Relaxed structures: C13H16Ru

Hydrostatic pressure was applied to C13H16Ru. The atoms and the lattice relaxed at each pressure.

C13H16Ru (P-1), relaxed in rVV10 (our DFT code):
{"group": "P-1", "cell": {"a": 7.61, "b": 8.228, "c": 8.474, "alpha": 91.23, "beta": 109.6, "gamma": 92.21}, "sites": [["C", "2i", 0.0084, 0.807, 0.3767], ["C", "2i", 0.0091, 0.4397, 0.7991], ["C", "2i", 0.0771, 0.2867, 0.775], ["C", "2i", 0.1472, 0.4983, 0.3297], ["C", "2i", 0.1615, 0.745, 0.5062], ["C", "2i", 0.2225, 0.3382, 0.3008], ["C", "2i", 0.226, 0.5887, 0.4843], ["C", "2i", 0.2468, 0.9494, 0.1061], ["C", "2i", 0.2611, 0.8863, 0.9407], ["C", "2i", 0.388, 0.7402, 0.9687], ["C", "2i", 0.4076, 0.9571, 0.2568], ["C", "2i", 0.4429, 0.6903, 0.1508], ["C", "2i", 0.4859, 0.1859, 0.7176], ["H", "2i", 0.041, 0.0729, 0.6096], ["H", "2i", 0.0731, 0.5101, 0.9161], ["H", "2i", 0.1197, 0.8506, 0.8554], ["H", "2i", 0.1464, 0.0439, 0.0937], ["H", "2i", 0.1492, 0.2365, 0.3394], ["H", "2i", 0.1914, 0.2378, 0.8752], ["H", "2i", 0.2031, 0.3171, 0.1675], ["H", "2i", 0.2286, 0.8165, 0.6221], ["H", "2i", 0.3144, 0.9845, 0.8793], ["H", "2i", 0.3174, 0.6365, 0.8844], ["H", "2i", 0.3428, 0.5408, 0.5832], ["H", "2i", 0.3678, 0.2002, 0.6035], ["H", "2i", 0.3719, 0.3338, 0.373], ["H", "2i", 0.4402, 0.0556, 0.3519], ["H", "2i", 0.4852, 0.2282, 0.0628], ["H", "2i", 0.4953, 0.4286, 0.8251], ["Ru", "2i", 0.2329, 0.748, 0.2681]]}

C13H16Ru (P-1), relaxed in optB88-vdW (SIESTA):
{"group": "P-1", "cell": {"a": 7.583, "b": 8.196, "c": 8.459, "alpha": 90.42, "beta": 108.72, "gamma": 93.08}, "sites": [["C", "2i", 0.007, 0.8063, 0.3754], ["C", "2i", 0.0113, 0.4453, 0.8003], ["C", "2i", 0.0799, 0.2898, 0.7766], ["C", "2i", 0.1461, 0.4922, 0.33], ["C", "2i", 0.1617, 0.7435, 0.506], ["C", "2i", 0.2239, 0.3319, 0.3002], ["C", "2i", 0.225, 0.5835, 0.4859], ["C", "2i", 0.2437, 0.9448, 0.1052], ["C", "2i", 0.2619, 0.8855, 0.9381], ["C", "2i", 0.3895, 0.739, 0.9662], ["C", "2i", 0.4072, 0.955, 0.2566], ["C", "2i", 0.4367, 0.6844, 0.1488], ["C", "2i", 0.4867, 0.1908, 0.7178], ["H", "2i", 0.0409, 0.0695, 0.6128], ["H", "2i", 0.0752, 0.517, 0.9192], ["H", "2i", 0.1181, 0.8487, 0.8511], ["H", "2i", 0.1426, 0.0421, 0.0928], ["H", "2i", 0.151, 0.2254, 0.342], ["H", "2i", 0.1944, 0.239, 0.879], ["H", "2i", 0.2033, 0.3121, 0.1638], ["H", "2i", 0.2316, 0.8179, 0.6222], ["H", "2i", 0.3187, 0.9883, 0.8766], ["H", "2i", 0.3192, 0.6336, 0.8788], ["H", "2i", 0.3448, 0.5355, 0.5856], ["H", "2i", 0.3666, 0.2065, 0.6026], ["H", "2i", 0.3769, 0.3307, 0.3713], ["H", "2i", 0.4405, 0.0557, 0.3532], ["H", "2i", 0.4782, 0.226, 0.0633], ["H", "2i", 0.4991, 0.5624, 0.1726], ["Ru", "2i", 0.2297, 0.7433, 0.2673]]}

C13H16Ru (P-1), at 2 GPa, relaxed in r2SCAN+D3(BJ) (our DFT code):
{"group": "P-1", "cell": {"a": 7.34, "b": 7.935, "c": 8.178, "alpha": 90.9, "beta": 109.79, "gamma": 92.57}, "sites": [["C", "2i", 0.0035, 0.8072, 0.3768], ["C", "2i", 0.0182, 0.4463, 0.8041], ["C", "2i", 0.0873, 0.2893, 0.7786], ["C", "2i", 0.1438, 0.49, 0.3278], ["C", "2i", 0.1624, 0.7432, 0.5095], ["C", "2i", 0.2236, 0.329, 0.2941], ["C", "2i", 0.2269, 0.5818, 0.4871], ["C", "2i", 0.2448, 0.9513, 0.1036], ["C", "2i", 0.2595, 0.8901, 0.933], ["C", "2i", 0.3892, 0.7406, 0.9598], ["C", "2i", 0.4108, 0.9574, 0.2592], ["C", "2i", 0.4404, 0.6842, 0.1454], ["C", "2i", 0.4826, 0.1912, 0.7164], ["H", "2i", 0.0456, 0.0688, 0.6102], ["H", "2i", 0.0846, 0.5179, 0.9249], ["H", "2i", 0.1138, 0.854, 0.8449], ["H", "2i", 0.1424, 0.0483, 0.0914], ["H", "2i", 0.1555, 0.2208, 0.3363], ["H", "2i", 0.1971, 0.3104, 0.1558], ["H", "2i", 0.2045, 0.2383, 0.8815], ["H", "2i", 0.2347, 0.8174, 0.6273], ["H", "2i", 0.3144, 0.9926, 0.8711], ["H", "2i", 0.3173, 0.6362, 0.8696], ["H", "2i", 0.3485, 0.5323, 0.5873], ["H", "2i", 0.3615, 0.2086, 0.5993], ["H", "2i", 0.3789, 0.3292, 0.3634], ["H", "2i", 0.446, 0.0569, 0.3588], ["H", "2i", 0.4789, 0.2251, 0.0695], ["H", "2i", 0.4988, 0.4391, 0.832], ["Ru", "2i", 0.2292, 0.7445, 0.266]]}

C13H16Ru (P-1), at 2 GPa, relaxed in rVV10 (our DFT code):
{"group": "P-1", "cell": {"a": 7.394, "b": 7.987, "c": 8.241, "alpha": 91.2, "beta": 110.5, "gamma": 92.21}, "sites": [["C", "2i", 0.0028, 0.807, 0.3777], ["C", "2i", 0.0183, 0.4461, 0.8047], ["C", "2i", 0.0875, 0.2889, 0.7795], ["C", "2i", 0.1445, 0.4898, 0.3283], ["C", "2i", 0.1619, 0.7424, 0.5118], ["C", "2i", 0.2246, 0.3282, 0.2953], ["C", "2i", 0.2277, 0.5815, 0.4889], ["C", "2i", 0.2465, 0.9529, 0.1028], ["C", "2i", 0.2594, 0.8892, 0.9325], ["C", "2i", 0.3901, 0.7392, 0.9609], ["C", "2i", 0.4136, 0.9596, 0.2595], ["C", "2i", 0.4458, 0.6855, 0.1476], ["C", "2i", 0.4783, 0.1886, 0.7147], ["H", "2i", 0.0473, 0.0692, 0.6084], ["H", "2i", 0.085, 0.5175, 0.9265], ["H", "2i", 0.1128, 0.8529, 0.8435], ["H", "2i", 0.1428, 0.0497, 0.0893], ["H", "2i", 0.1558, 0.2204, 0.3363], ["H", "2i", 0.1983, 0.3088, 0.1567], ["H", "2i", 0.2053, 0.2377, 0.8835], ["H", "2i", 0.2337, 0.8162, 0.631], ["H", "2i", 0.3136, 0.9906, 0.8701], ["H", "2i", 0.3171, 0.6337, 0.8716], ["H", "2i", 0.3499, 0.5319, 0.5905], ["H", "2i", 0.3557, 0.2044, 0.5967], ["H", "2i", 0.3806, 0.3273, 0.3665], ["H", "2i", 0.4494, 0.06, 0.3588], ["H", "2i", 0.479, 0.2274, 0.0695], ["H", "2i", 0.4917, 0.4374, 0.8284], ["Ru", "2i", 0.2319, 0.7457, 0.2675]]}

C13H16Ru (P-1), at 2 GPa, relaxed in r2SCAN+D3(BJ)-ATM (our DFT code):
{"group": "P-1", "cell": {"a": 7.365, "b": 7.959, "c": 8.197, "alpha": 90.89, "beta": 109.71, "gamma": 92.55}, "sites": [["C", "2i", 0.0038, 0.8065, 0.3766], ["C", "2i", 0.0175, 0.4462, 0.8037], ["C", "2i", 0.0864, 0.2897, 0.7784], ["C", "2i", 0.1439, 0.4903, 0.3278], ["C", "2i", 0.1619, 0.7427, 0.5089], ["C", "2i", 0.2235, 0.3296, 0.2944], ["C", "2i", 0.2263, 0.5819, 0.4866], ["C", "2i", 0.2449, 0.9509, 0.1039], ["C", "2i", 0.2595, 0.8902, 0.9336], ["C", "2i", 0.3887, 0.7411, 0.96], ["C", "2i", 0.4102, 0.9566, 0.2589], ["C", "2i", 0.4396, 0.6845, 0.145], ["C", "2i", 0.4837, 0.1916, 0.7171], ["H", "2i", 0.0453, 0.0698, 0.6104], ["H", "2i", 0.0836, 0.5177, 0.924], ["H", "2i", 0.1143, 0.8542, 0.8458], ["H", "2i", 0.143, 0.0478, 0.0921], ["H", "2i", 0.1557, 0.2217, 0.3369], ["H", "2i", 0.1969, 0.3107, 0.1564], ["H", "2i", 0.2034, 0.239, 0.8809], ["H", "2i", 0.2337, 0.8168, 0.6264], ["H", "2i", 0.3143, 0.9925, 0.872], ["H", "2i", 0.3172, 0.6372, 0.8699], ["H", "2i", 0.3474, 0.5325, 0.5867], ["H", "2i", 0.3631, 0.2092, 0.6004], ["H", "2i", 0.3783, 0.3297, 0.3633], ["H", "2i", 0.4454, 0.0557, 0.3583], ["H", "2i", 0.4797, 0.2244, 0.069], ["H", "2i", 0.4999, 0.4386, 0.8327], ["Ru", "2i", 0.2291, 0.7442, 0.2659]]}

C13H16Ru (P-1), at 2 GPa, relaxed in HSE06+D3(BJ) (our DFT code):
{"group": "P-1", "cell": {"a": 7.335, "b": 7.948, "c": 8.167, "alpha": 90.92, "beta": 109.64, "gamma": 92.66}, "sites": [["C", "2i", 0.0049, 0.8066, 0.3762], ["C", "2i", 0.0167, 0.4462, 0.8039], ["C", "2i", 0.0852, 0.2898, 0.7788], ["C", "2i", 0.1443, 0.4906, 0.3278], ["C", "2i", 0.1625, 0.7432, 0.5087], ["C", "2i", 0.2238, 0.3297, 0.2951], ["C", "2i", 0.227, 0.5827, 0.4864], ["C", "2i", 0.2451, 0.949, 0.1043], ["C", "2i", 0.2599, 0.8887, 0.9339], ["C", "2i", 0.3889, 0.7402, 0.9605], ["C", "2i", 0.4103, 0.9554, 0.2594], ["C", "2i", 0.439, 0.6839, 0.1455], ["C", "2i", 0.4838, 0.1924, 0.7165], ["H", "2i", 0.0441, 0.0696, 0.6108], ["H", "2i", 0.0831, 0.5181, 0.9244], ["H", "2i", 0.1143, 0.8527, 0.8459], ["H", "2i", 0.1434, 0.0462, 0.0928], ["H", "2i", 0.1552, 0.2223, 0.338], ["H", "2i", 0.1975, 0.3101, 0.1569], ["H", "2i", 0.2025, 0.2394, 0.8816], ["H", "2i", 0.2345, 0.8176, 0.6265], ["H", "2i", 0.3151, 0.9912, 0.8724], ["H", "2i", 0.3174, 0.6362, 0.87], ["H", "2i", 0.3483, 0.5338, 0.5869], ["H", "2i", 0.3631, 0.2102, 0.5996], ["H", "2i", 0.3789, 0.3297, 0.364], ["H", "2i", 0.4453, 0.0546, 0.3589], ["H", "2i", 0.4789, 0.2251, 0.0682], ["H", "2i", 0.4996, 0.5609, 0.1676], ["Ru", "2i", 0.2291, 0.7435, 0.2663]]}

C13H16Ru (P-1), at 2 GPa, relaxed in optB88-vdW (SIESTA):
{"group": "P-1", "cell": {"a": 7.366, "b": 7.956, "c": 8.22, "alpha": 90.73, "beta": 110.1, "gamma": 93.01}, "sites": [["C", "2i", 0.0011, 0.8106, 0.3744], ["C", "2i", 0.0216, 0.4493, 0.8071], ["C", "2i", 0.0911, 0.2888, 0.7836], ["C", "2i", 0.1426, 0.487, 0.3293], ["C", "2i", 0.1613, 0.7459, 0.5117], ["C", "2i", 0.2254, 0.3251, 0.2962], ["C", "2i", 0.2261, 0.581, 0.4916], ["C", "2i", 0.2441, 0.95, 0.1028], ["C", "2i", 0.2591, 0.8891, 0.9302], ["C", "2i", 0.3902, 0.7381, 0.9583], ["C", "2i", 0.4153, 0.9589, 0.261], ["C", "2i", 0.4391, 0.6801, 0.1459], ["C", "2i", 0.4779, 0.1928, 0.7136], ["H", "2i", 0.0471, 0.0611, 0.6148], ["H", "2i", 0.0879, 0.5227, 0.9316], ["H", "2i", 0.1091, 0.8512, 0.8398], ["H", "2i", 0.1401, 0.0502, 0.0896], ["H", "2i", 0.1559, 0.2126, 0.3385], ["H", "2i", 0.1989, 0.3071, 0.1544], ["H", "2i", 0.209, 0.2363, 0.8913], ["H", "2i", 0.2357, 0.8231, 0.632], ["H", "2i", 0.3162, 0.9945, 0.8674], ["H", "2i", 0.3167, 0.631, 0.8649], ["H", "2i", 0.3511, 0.5316, 0.5956], ["H", "2i", 0.3524, 0.2103, 0.5939], ["H", "2i", 0.3852, 0.3272, 0.3686], ["H", "2i", 0.4534, 0.0617, 0.3626], ["H", "2i", 0.4734, 0.2252, 0.0695], ["H", "2i", 0.4986, 0.4464, 0.831], ["Ru", "2i", 0.229, 0.7433, 0.267]]}

C13H16Ru (P-1), at 4 GPa, relaxed in r2SCAN+D3(BJ) (our DFT code):
{"group": "P-1", "cell": {"a": 7.213, "b": 7.775, "c": 8.039, "alpha": 90.95, "beta": 110.43, "gamma": 92.63}, "sites": [["C", "2i", 0.0006, 0.1913, 0.6239], ["C", "2i", 0.024, 0.4504, 0.8074], ["C", "2i", 0.0941, 0.2905, 0.7825], ["C", "2i", 0.1419, 0.4853, 0.3281], ["C", "2i", 0.1616, 0.7438, 0.5126], ["C", "2i", 0.2257, 0.3235, 0.2925], ["C", "2i", 0.2272, 0.5791, 0.4909], ["C", "2i", 0.2453, 0.954, 0.102], ["C", "2i", 0.2583, 0.8921, 0.9283], ["C", "2i", 0.39, 0.74, 0.9551], ["C", "2i", 0.4156, 0.9592, 0.2613], ["C", "2i", 0.4411, 0.6806, 0.1433], ["C", "2i", 0.4779, 0.1934, 0.7144], ["H", "2i", 0.0501, 0.0646, 0.6119], ["H", "2i", 0.0912, 0.5234, 0.9312], ["H", "2i", 0.1091, 0.8551, 0.8383], ["H", "2i", 0.1412, 0.0528, 0.0892], ["H", "2i", 0.161, 0.2109, 0.3359], ["H", "2i", 0.1946, 0.306, 0.1508], ["H", "2i", 0.2136, 0.2388, 0.8883], ["H", "2i", 0.2368, 0.8208, 0.6319], ["H", "2i", 0.3135, 0.9967, 0.8657], ["H", "2i", 0.3166, 0.6347, 0.8612], ["H", "2i", 0.3521, 0.5292, 0.5935], ["H", "2i", 0.354, 0.2123, 0.5948], ["H", "2i", 0.385, 0.3267, 0.3613], ["H", "2i", 0.4538, 0.0601, 0.3638], ["H", "2i", 0.4752, 0.224, 0.0725], ["H", "2i", 0.4992, 0.446, 0.8348], ["Ru", "2i", 0.2284, 0.7436, 0.2658]]}

C13H16Ru (P-1), at 4 GPa, relaxed in rVV10 (our DFT code):
{"group": "P-1", "cell": {"a": 7.27, "b": 7.821, "c": 8.113, "alpha": 91.28, "beta": 110.92, "gamma": 92.32}, "sites": [["C", "2i", 0.003, 0.1902, 0.625], ["C", "2i", 0.0236, 0.4505, 0.8072], ["C", "2i", 0.0947, 0.2901, 0.7843], ["C", "2i", 0.1425, 0.4859, 0.3299], ["C", "2i", 0.1582, 0.7451, 0.5134], ["C", "2i", 0.2261, 0.5808, 0.4929], ["C", "2i", 0.2277, 0.3239, 0.296], ["C", "2i", 0.2475, 0.9563, 0.1024], ["C", "2i", 0.2579, 0.8917, 0.9287], ["C", "2i", 0.3891, 0.7384, 0.9556], ["C", "2i", 0.4189, 0.9609, 0.2617], ["C", "2i", 0.4443, 0.6809, 0.1442], ["C", "2i", 0.4747, 0.1922, 0.714], ["H", "2i", 0.0535, 0.0635, 0.6132], ["H", "2i", 0.0896, 0.524, 0.9313], ["H", "2i", 0.1076, 0.8554, 0.8388], ["H", "2i", 0.1434, 0.0556, 0.0892], ["H", "2i", 0.1607, 0.2109, 0.3355], ["H", "2i", 0.2013, 0.3068, 0.155], ["H", "2i", 0.214, 0.2392, 0.8918], ["H", "2i", 0.2318, 0.8224, 0.6334], ["H", "2i", 0.3129, 0.995, 0.8657], ["H", "2i", 0.314, 0.6324, 0.8623], ["H", "2i", 0.3497, 0.2106, 0.5944], ["H", "2i", 0.3507, 0.5317, 0.5976], ["H", "2i", 0.3869, 0.3263, 0.3692], ["H", "2i", 0.459, 0.0625, 0.364], ["H", "2i", 0.477, 0.2272, 0.0734], ["H", "2i", 0.4961, 0.446, 0.8334], ["Ru", "2i", 0.2303, 0.7452, 0.2672]]}

C13H16Ru (P-1), at 4 GPa, relaxed in r2SCAN+D3(BJ)-ATM (our DFT code):
{"group": "P-1", "cell": {"a": 7.229, "b": 7.796, "c": 8.054, "alpha": 90.93, "beta": 110.35, "gamma": 92.62}, "sites": [["C", "2i", 0.0006, 0.1919, 0.624], ["C", "2i", 0.0234, 0.4503, 0.8069], ["C", "2i", 0.0935, 0.2908, 0.7822], ["C", "2i", 0.1421, 0.4856, 0.3282], ["C", "2i", 0.1612, 0.7435, 0.5121], ["C", "2i", 0.2255, 0.324, 0.2928], ["C", "2i", 0.2269, 0.5793, 0.4905], ["C", "2i", 0.2452, 0.9537, 0.1024], ["C", "2i", 0.2582, 0.8922, 0.9289], ["C", "2i", 0.3895, 0.7405, 0.9553], ["C", "2i", 0.4151, 0.9587, 0.2612], ["C", "2i", 0.4406, 0.6809, 0.143], ["C", "2i", 0.4787, 0.1936, 0.715], ["H", "2i", 0.0502, 0.0656, 0.6118], ["H", "2i", 0.0904, 0.5231, 0.9304], ["H", "2i", 0.1093, 0.8554, 0.8392], ["H", "2i", 0.1415, 0.0524, 0.09], ["H", "2i", 0.1608, 0.2118, 0.3363], ["H", "2i", 0.1948, 0.3064, 0.1515], ["H", "2i", 0.2128, 0.2394, 0.8878], ["H", "2i", 0.2358, 0.82, 0.6314], ["H", "2i", 0.3135, 0.9965, 0.8665], ["H", "2i", 0.3162, 0.6356, 0.8615], ["H", "2i", 0.3513, 0.5294, 0.593], ["H", "2i", 0.3552, 0.2127, 0.5958], ["H", "2i", 0.3844, 0.327, 0.3615], ["H", "2i", 0.4534, 0.0591, 0.3635], ["H", "2i", 0.4759, 0.2235, 0.0724], ["H", "2i", 0.4999, 0.4454, 0.8353], ["Ru", "2i", 0.2283, 0.7434, 0.2658]]}

C13H16Ru (P-1), at 4 GPa, relaxed in HSE06+D3(BJ) (our DFT code):
{"group": "P-1", "cell": {"a": 7.196, "b": 7.778, "c": 8.02, "alpha": 90.93, "beta": 110.29, "gamma": 92.76}, "sites": [["C", "2i", 0.0006, 0.8081, 0.3762], ["C", "2i", 0.0231, 0.4502, 0.8069], ["C", "2i", 0.0926, 0.2907, 0.7821], ["C", "2i", 0.1421, 0.4857, 0.3282], ["C", "2i", 0.162, 0.7436, 0.5124], ["C", "2i", 0.225, 0.3238, 0.293], ["C", "2i", 0.2276, 0.5797, 0.4904], ["C", "2i", 0.2453, 0.9524, 0.1029], ["C", "2i", 0.2585, 0.8911, 0.9292], ["C", "2i", 0.3901, 0.7401, 0.9559], ["C", "2i", 0.415, 0.9579, 0.262], ["C", "2i", 0.4404, 0.6808, 0.1438], ["C", "2i", 0.4787, 0.1938, 0.714], ["H", "2i", 0.0488, 0.0653, 0.6116], ["H", "2i", 0.0906, 0.5233, 0.9307], ["H", "2i", 0.1092, 0.8539, 0.8392], ["H", "2i", 0.1414, 0.0512, 0.0904], ["H", "2i", 0.1594, 0.212, 0.337], ["H", "2i", 0.1941, 0.3056, 0.1513], ["H", "2i", 0.2121, 0.2393, 0.888], ["H", "2i", 0.237, 0.8204, 0.632], ["H", "2i", 0.3141, 0.9957, 0.8667], ["H", "2i", 0.3172, 0.6347, 0.8618], ["H", "2i", 0.3523, 0.5301, 0.5931], ["H", "2i", 0.355, 0.2128, 0.5945], ["H", "2i", 0.3844, 0.3266, 0.3617], ["H", "2i", 0.4527, 0.0588, 0.3643], ["H", "2i", 0.4748, 0.2235, 0.0716], ["H", "2i", 0.4996, 0.4454, 0.8344], ["Ru", "2i", 0.2282, 0.7428, 0.2662]]}

C13H16Ru (P-1), at 4 GPa, relaxed in optB88-vdW (SIESTA):
{"group": "P-1", "cell": {"a": 7.243, "b": 7.806, "c": 8.096, "alpha": 90.89, "beta": 110.82, "gamma": 93.13}, "sites": [["C", "2i", 0.0017, 0.1878, 0.627], ["C", "2i", 0.0266, 0.4537, 0.8106], ["C", "2i", 0.0965, 0.2902, 0.788], ["C", "2i", 0.1412, 0.4824, 0.3296], ["C", "2i", 0.1615, 0.7468, 0.5144], ["C", "2i", 0.2272, 0.5787, 0.4952], ["C", "2i", 0.2284, 0.3203, 0.2948], ["C", "2i", 0.2448, 0.9524, 0.1022], ["C", "2i", 0.2572, 0.8912, 0.9262], ["C", "2i", 0.39, 0.738, 0.953], ["C", "2i", 0.4209, 0.9604, 0.2636], ["C", "2i", 0.44, 0.6768, 0.1427], ["C", "2i", 0.4723, 0.1949, 0.7124], ["H", "2i", 0.0496, 0.0568, 0.6173], ["H", "2i", 0.0938, 0.5286, 0.938], ["H", "2i", 0.1035, 0.8528, 0.8338], ["H", "2i", 0.1389, 0.0537, 0.0889], ["H", "2i", 0.1602, 0.2033, 0.3354], ["H", "2i", 0.201, 0.3053, 0.1505], ["H", "2i", 0.2162, 0.2372, 0.8988], ["H", "2i", 0.2387, 0.8268, 0.6362], ["H", "2i", 0.314, 0.6303, 0.8557], ["H", "2i", 0.3146, 0.9988, 0.8632], ["H", "2i", 0.3434, 0.2138, 0.5908], ["H", "2i", 0.355, 0.529, 0.6017], ["H", "2i", 0.3914, 0.3251, 0.37], ["H", "2i", 0.4624, 0.064, 0.3686], ["H", "2i", 0.4715, 0.2235, 0.0739], ["H", "2i", 0.4986, 0.4525, 0.8357], ["Ru", "2i", 0.2294, 0.742, 0.2669]]}

C13H16Ru (P-1), at 6 GPa, relaxed in r2SCAN+D3(BJ) (our DFT code):
{"group": "P-1", "cell": {"a": 7.126, "b": 7.65, "c": 7.942, "alpha": 91.0, "beta": 110.71, "gamma": 92.9}, "sites": [["C", "2i", 0.0043, 0.1907, 0.6248], ["C", "2i", 0.0269, 0.4551, 0.8086], ["C", "2i", 0.0986, 0.2931, 0.785], ["C", "2i", 0.1415, 0.4818, 0.33], ["C", "2i", 0.1599, 0.7452, 0.5148], ["C", "2i", 0.227, 0.5781, 0.4947], ["C", "2i", 0.2292, 0.3201, 0.2939], ["C", "2i", 0.245, 0.9562, 0.1018], ["C", "2i", 0.2567, 0.8936, 0.9257], ["C", "2i", 0.3901, 0.7403, 0.9519], ["C", "2i", 0.4186, 0.9616, 0.2632], ["C", "2i", 0.4411, 0.6788, 0.1417], ["C", "2i", 0.475, 0.1936, 0.7132], ["H", "2i", 0.0545, 0.0621, 0.6139], ["H", "2i", 0.0934, 0.5298, 0.9342], ["H", "2i", 0.105, 0.8551, 0.835], ["H", "2i", 0.1396, 0.0558, 0.0886], ["H", "2i", 0.1643, 0.2033, 0.3346], ["H", "2i", 0.2004, 0.3051, 0.1508], ["H", "2i", 0.2192, 0.2419, 0.8935], ["H", "2i", 0.2364, 0.8251, 0.6347], ["H", "2i", 0.3118, 0.0001, 0.8624], ["H", "2i", 0.3157, 0.6339, 0.8556], ["H", "2i", 0.349, 0.213, 0.5925], ["H", "2i", 0.3538, 0.5288, 0.5994], ["H", "2i", 0.3903, 0.3254, 0.3661], ["H", "2i", 0.4591, 0.0637, 0.3676], ["H", "2i", 0.4735, 0.2217, 0.0753], ["H", "2i", 0.4999, 0.5499, 0.1627], ["Ru", "2i", 0.2278, 0.743, 0.2664]]}

C13H16Ru (P-1), at 6 GPa, relaxed in rVV10 (our DFT code):
{"group": "P-1", "cell": {"a": 7.18, "b": 7.704, "c": 8.024, "alpha": 91.24, "beta": 111.25, "gamma": 92.48}, "sites": [["C", "2i", 0.0048, 0.19, 0.6257], ["C", "2i", 0.0257, 0.4549, 0.8081], ["C", "2i", 0.0983, 0.2926, 0.7863], ["C", "2i", 0.1435, 0.4821, 0.3314], ["C", "2i", 0.159, 0.7457, 0.5153], ["C", "2i", 0.228, 0.5789, 0.4964], ["C", "2i", 0.2316, 0.3199, 0.2967], ["C", "2i", 0.2472, 0.9579, 0.1018], ["C", "2i", 0.2563, 0.8935, 0.926], ["C", "2i", 0.3892, 0.7387, 0.9521], ["C", "2i", 0.422, 0.9624, 0.2629], ["C", "2i", 0.4448, 0.6789, 0.1422], ["C", "2i", 0.4713, 0.1931, 0.7136], ["H", "2i", 0.0558, 0.0614, 0.6148], ["H", "2i", 0.0915, 0.5298, 0.9338], ["H", "2i", 0.1036, 0.8565, 0.8348], ["H", "2i", 0.1413, 0.0578, 0.0884], ["H", "2i", 0.1639, 0.2034, 0.3336], ["H", "2i", 0.2063, 0.3057, 0.1544], ["H", "2i", 0.2192, 0.2419, 0.896], ["H", "2i", 0.234, 0.8255, 0.6357], ["H", "2i", 0.3113, 0.9989, 0.8628], ["H", "2i", 0.313, 0.632, 0.8566], ["H", "2i", 0.3437, 0.2121, 0.593], ["H", "2i", 0.3548, 0.5301, 0.6026], ["H", "2i", 0.3925, 0.3233, 0.3725], ["H", "2i", 0.4642, 0.0647, 0.3672], ["H", "2i", 0.4753, 0.2252, 0.0763], ["H", "2i", 0.4964, 0.4502, 0.8365], ["Ru", "2i", 0.2305, 0.7441, 0.2673]]}

C13H16Ru (P-1), at 6 GPa, relaxed in vdW-DF3-opt2 (Quantum ESPRESSO):
{"group": "P-1", "cell": {"a": 7.118, "b": 7.636, "c": 7.959, "alpha": 90.94, "beta": 110.84, "gamma": 93.24}, "sites": [["C", "2i", 0.0053, 0.1906, 0.6264], ["C", "2i", 0.0271, 0.4576, 0.8093], ["C", "2i", 0.0995, 0.2946, 0.7872], ["C", "2i", 0.1421, 0.4802, 0.331], ["C", "2i", 0.1589, 0.7456, 0.5151], ["C", "2i", 0.2268, 0.5778, 0.4963], ["C", "2i", 0.2324, 0.3192, 0.296], ["C", "2i", 0.2458, 0.9564, 0.1023], ["C", "2i", 0.2563, 0.8936, 0.9257], ["C", "2i", 0.3904, 0.7403, 0.9516], ["C", "2i", 0.4211, 0.9627, 0.264], ["C", "2i", 0.4415, 0.6781, 0.1415], ["C", "2i", 0.4724, 0.1936, 0.7128], ["H", "2i", 0.0556, 0.0597, 0.6163], ["H", "2i", 0.0932, 0.5338, 0.9368], ["H", "2i", 0.1019, 0.8537, 0.8339], ["H", "2i", 0.1383, 0.0567, 0.0889], ["H", "2i", 0.165, 0.1989, 0.3339], ["H", "2i", 0.2073, 0.3058, 0.1516], ["H", "2i", 0.2211, 0.2433, 0.8984], ["H", "2i", 0.2359, 0.8277, 0.6363], ["H", "2i", 0.3119, 0.0022, 0.8613], ["H", "2i", 0.3153, 0.6321, 0.8533], ["H", "2i", 0.3436, 0.2129, 0.5911], ["H", "2i", 0.3553, 0.5287, 0.6032], ["H", "2i", 0.3955, 0.3256, 0.3725], ["H", "2i", 0.4637, 0.0664, 0.3698], ["H", "2i", 0.4708, 0.2201, 0.0754], ["H", "2i", 0.4997, 0.5468, 0.1625], ["Ru", "2i", 0.2285, 0.7424, 0.2671]]}

C13H16Ru (P-1), at 6 GPa, relaxed in r2SCAN+D3(BJ)-ATM (our DFT code):
{"group": "P-1", "cell": {"a": 7.14, "b": 7.668, "c": 7.956, "alpha": 90.98, "beta": 110.66, "gamma": 92.89}, "sites": [["C", "2i", 0.0042, 0.1911, 0.6249], ["C", "2i", 0.0266, 0.4548, 0.8083], ["C", "2i", 0.0981, 0.2931, 0.7848], ["C", "2i", 0.1414, 0.482, 0.3299], ["C", "2i", 0.1596, 0.7448, 0.5144], ["C", "2i", 0.2266, 0.5782, 0.4943], ["C", "2i", 0.2288, 0.3204, 0.2939], ["C", "2i", 0.2451, 0.956, 0.102], ["C", "2i", 0.2567, 0.8936, 0.9262], ["C", "2i", 0.3899, 0.7406, 0.9523], ["C", "2i", 0.4181, 0.9612, 0.2629], ["C", "2i", 0.4407, 0.6791, 0.1417], ["C", "2i", 0.4757, 0.1938, 0.7136], ["H", "2i", 0.0543, 0.0627, 0.6139], ["H", "2i", 0.0931, 0.5294, 0.9336], ["H", "2i", 0.1054, 0.8552, 0.8357], ["H", "2i", 0.14, 0.0556, 0.0892], ["H", "2i", 0.1641, 0.204, 0.335], ["H", "2i", 0.1996, 0.3053, 0.1509], ["H", "2i", 0.2184, 0.242, 0.8929], ["H", "2i", 0.2357, 0.8243, 0.6343], ["H", "2i", 0.3117, 0.9999, 0.8629], ["H", "2i", 0.3158, 0.6344, 0.8561], ["H", "2i", 0.3502, 0.2132, 0.5931], ["H", "2i", 0.353, 0.5288, 0.5988], ["H", "2i", 0.3897, 0.3257, 0.3657], ["H", "2i", 0.4585, 0.0629, 0.3672], ["H", "2i", 0.4739, 0.2213, 0.0748], ["H", "2i", 0.4995, 0.5505, 0.1626], ["Ru", "2i", 0.2277, 0.743, 0.2664]]}
